Crystal record: Cu2SbI (P3m1)

Cu2SbI was modelled from Cu2AsBr (P3m1; itself made from CuSe by substitution) by replacing As by Sb, then replacing Br by I.

Method
Structure relaxed by PBE+D3(BJ) in the program GPAW.

Computing times, on virtual CPUs of a shared server
Method | k-points | One run
PBE+D3(BJ) (GPAW) | 9×9×2 | 2 min on 8 CPUs
One run is the wall time to compute the 12-atom cell from scratch, at fixed geometry with those k-points, plus any analysis of its bands, orbitals and charges, which differs between methods.

An atom moved by 1.1 Å as the cell relaxed, so its bonds may not be those that it was built with. A machine-learned potential finds that this structure, once disturbed, distorts and gains at least 36 meV per atom. The density of states is a broadened average over interpolated bands, and can be 20% or more from the value at the Fermi level itself. The formation energy's elemental references include the I2 molecule.

Structure
The crystal is trigonal (P3m1). Its primitive cell in fractional coordinates:
a, b, c = 4.319, 4.319, 19.05 Å; α, β, γ = 90°, 90°, 120°
Cu 0 0 0.3694
Cu 0.6667 0.3333 0.8664
Cu 0 0 0.5836
Cu 0.6667 0.3333 0.0952
Cu 0.6667 0.3333 0.3654
Cu 0 0 0.8581
Sb 0.3333 0.6667 0.5566
Sb 0.3333 0.6667 0.4098
Sb 0.3333 0.6667 0.8937
I 0 0 0.7222
I 0.6667 0.3333 0.228
I 0.3333 0.6667 0.0515

Properties
Formation energy (eV/atom): PBE+D3(BJ) gives 0.038
Volume per atom (Å³): PBE+D3(BJ) gives 25.65
Density of states within 0.4 eV of E_F (states/eV per atom): PBE+D3(BJ) gives 0.30

It has no band gap in PBE+D3(BJ). Local-orbital LDA in the program SIESTA has no result, as it relaxes the crystal to another structure.

Stability
In PBE+D3(BJ) it is unstable against its elements.